Computed properties of Mg2Cd5STe6 (R3m)

Mg2Cd5STe6 was modelled from Mg2Zn5STe6 (R3m; itself made from ZnTe by substitution) by replacing Zn by Cd.

How was it computed?
We optimised the atoms and lattice with plane-wave r2SCAN, keeping the symmetry. We then ran the hybrid HSE06 on the result. For comparison we relaxed it with PBEsol.

Computing times, on virtual CPUs of a shared AMD EPYC server
Method | k-points | One run
r2SCAN | 8×8×8 | 3.3 min on 4 CPUs
PBEsol | 8×8×8 | 2.7 min on 2 CPUs
r2SCAN (second run) | 8×8×8 | 2.6 min on 2 CPUs
HSE06 | 5×5×5 | 2.1 min on 16 CPUs
One run is the wall time to compute the 14-atom cell from scratch, at fixed geometry with those k-points, plus any analysis of its bands, orbitals and charges, which differs between methods.

Spin-orbit coupling is left out of the properties listed below, though the crystal holds Te. The formation energy's elemental references include the S8 molecule.

What does the calculation predict?
Property | Method and value
Band gap (eV) | r2SCAN gives 0.91, HSE06 gives 1.28, PBEsol gives 0.45
Formation energy (eV/atom) | r2SCAN gives −0.734, PBEsol gives −0.535
Volume per atom (Å³) | r2SCAN gives 33.24, PBEsol gives 32.40
Harmonic-mean electron mass (m_e) | r2SCAN gives 0.157
Harmonic-mean hole mass (m_e) | r2SCAN gives 0.34

In r2SCAN the gap is direct; the valence edge is mainly Te p.

What is known of its stability?
At 0 K, r2SCAN finds no imaginary vibration at the zone centre.

Where are the atoms?
Trigonal, R3m (No. 160, hexagonal axes), with a = 4.553 Å, c = 77.785 Å
Mg 3a (0, 0, 0.6411), 3a (0, 0, 0.5041)
S 3a (0, 0, 0.5355)
Cd 3a (0, 0, 0.9262), 3a (0, 0, 0.2101), 3a (0, 0, 0.7890), 3a (0, 0, 0.0729), 3a (0, 0, 0.3569)
Te 3a (0, 0, 0.9626), 3a (0, 0, 0.2465), 3a (0, 0, 0.8254), 3a (0, 0, 0.1093), 3a (0, 0, 0.3932), 3a (0, 0, 0.6771)